Relaxed structures: CsNbWO6

One point defect at a time was put into CsNbWO6: O vacancy (next to 2 Nb); Cs vacancy; W vacancy. The perfect cell has 36 atoms. Its lattice was held, and the atoms relaxed.

A neutral O vacancy (next to 2 Nb) in CsNbWO6 (Imma), 36-atom cell, spin-polarized, relaxed in PBEsol:
{"group": "Pmm2", "cell": {"a": 7.305, "b": 7.375, "c": 10.407}, "sites": [["Cs", "1a", 0, 0, 0.1424], ["Cs", "1b", 0, 0.5, 0.3584], ["Cs", "1c", 0.5, 0, 0.8811], ["Cs", "1d", 0.5, 0.5, 0.6164], ["Nb", "2g", 0, 0.2311, 0.7548], ["Nb", "2h", 0.5, 0.2538, 0.2445], ["O", "1a", 0, 0, 0.4433], ["O", "1a", 0, 0, 0.8332], ["O", "1b", 0, 0.5, 0.0547], ["O", "1c", 0.5, 0, 0.1925], ["O", "1c", 0.5, 0, 0.5615], ["O", "1d", 0.5, 0.5, 0.3161], ["O", "1d", 0.5, 0.5, 0.9456], ["O", "4i", 0.1849, 0.1857, 0.6233], ["O", "4i", 0.1888, 0.3256, 0.8686], ["O", "4i", 0.308, 0.3154, 0.1233], ["O", "4i", 0.3112, 0.1815, 0.3796], ["W", "2e", 0.252, 0, 0.4975], ["W", "2f", 0.2491, 0.5, 0.997]]}

A neutral Cs vacancy in CsNbWO6 (Imma), 36-atom cell, spin-polarized, relaxed in PBEsol:
{"group": "Pmm2", "cell": {"a": 7.305, "b": 7.375, "c": 10.407}, "sites": [["Cs", "1a", 0, 0, 0.1305], ["Cs", "1b", 0, 0.5, 0.3996], ["Cs", "1c", 0.5, 0, 0.8624], ["Nb", "2g", 0, 0.256, 0.7565], ["Nb", "2h", 0.5, 0.2433, 0.2559], ["O", "1a", 0, 0, 0.4401], ["O", "1a", 0, 0, 0.8085], ["O", "1b", 0, 0.5, 0.0557], ["O", "1b", 0, 0.5, 0.686], ["O", "1c", 0.5, 0, 0.1809], ["O", "1c", 0.5, 0, 0.5535], ["O", "1d", 0.5, 0.5, 0.3029], ["O", "1d", 0.5, 0.5, 0.9443], ["O", "4i", 0.1863, 0.1807, 0.6204], ["O", "4i", 0.1887, 0.3181, 0.8772], ["O", "4i", 0.3087, 0.1794, 0.3735], ["O", "4i", 0.3101, 0.3171, 0.1211], ["W", "2e", 0.2467, 0, 0.5058], ["W", "2f", 0.2535, 0.5, 0.0052]]}

A neutral W vacancy in CsNbWO6 (Imma), 36-atom cell, spin-polarized, relaxed in PBEsol:
{"group": "P2/m", "cell": {"a": 7.305, "b": 7.375, "c": 10.407, "beta": 90.0}, "sites": [["Cs", "2m", 0.2644, 0, 0.1073], ["Cs", "2n", 0.2507, 0.5, 0.3844], ["Nb", "4o", 0.2411, 0.2547, 0.7475], ["O", "2m", 0.2494, 0, 0.4439], ["O", "2m", 0.2782, 0, 0.8002], ["O", "2n", 0.2446, 0.5, 0.6841], ["O", "2n", 0.2933, 0.5, 0.1042], ["O", "4o", 0.0512, 0.2447, 0.8695], ["O", "4o", 0.0556, 0.1845, 0.6198], ["O", "4o", 0.4033, 0.3168, 0.8901], ["O", "4o", 0.4402, 0.183, 0.6217], ["W", "1c", 0, 0, 0.5], ["W", "1e", 0.5, 0.5, 0], ["W", "1g", 0.5, 0, 0.5]]}
